Orthorhombic Au3In2 from first principles

This crystal was modelled from Au3In2 (P-3m1) by relaxing it anew from a structure of space group Fddd.

Structure relaxed by r2SCAN in the program VASP. Relaxed separately: PBEsol (Quantum ESPRESSO), the machine-learned potential PET-MAD-S 1.6 and r2SCAN-L (VASP).

Computing times, on virtual CPUs of a shared Intel Xeon server
Method | k-points | One run
r2SCAN (VASP) | 8×8×8 | not given
PBEsol (Quantum ESPRESSO) | 8×8×8 | 2.7 min on 16 CPUs
rSCAN (VASP) | 8×8×8 | not given
r2SCAN-L (VASP) | 8×8×8 | not given
PET-MAD-S 1.6 | n/a | under 1 s on 1 CPU
One run is the wall time to compute the 10-atom cell from scratch, at fixed geometry with those k-points, plus any analysis of its bands, orbitals and charges, which differs between methods.

A machine-learned potential finds that this structure, once disturbed, distorts and gains at least 31 meV per atom. r2SCAN-L is an orbital-free form of r2SCAN, which takes the density's Laplacian in place of the kinetic energy density. The density of states is a broadened average over interpolated bands, and can be 20% or more from the value at the Fermi level itself.

The crystal is orthorhombic (Fddd). Its primitive cell in extended XYZ format, in Å:
10
Lattice="4.0211 0 0 -2.0106 -4.808 0 -2.0106 0 -11.0436" pbc="T T T"
In -1.005 -2.404 -1.263
In 2.011 0 -4.259
In -1.005 -2.404 -9.781
In 0 0 -6.784
Au -1.005 -2.404 -5.522
Au 2.011 0 0
Au 1.005 -2.404 -7.705
Au 2.011 0 -8.86
Au 1.005 -2.404 -3.339
Au 0 0 -2.183

Property | r2SCAN | PBEsol | PET-MAD-S 1.6 | r2SCAN-L
Formation energy (eV/atom) | −0.151 | −0.101 | −0.130 | −0.135
Volume per atom (Å³) | 21.35 | 20.39 | 21.29 | 21.94
Density of states at E_F (states/eV per atom) | 0.29 | 0.29 | n/a | 0.31

It has no band gap in r2SCAN, and the states at the Fermi level are mainly Au d, In p and Au p.

A sample of this composition has been made, with a cell that fits P-3m1 (quoted by Yu et al., 2025).

At 0 K, PET-MAD-S 1.6 finds a vibration that is very soft or unstable. In r2SCAN another structure, of space group P-3m1, lies 66 meV/atom lower.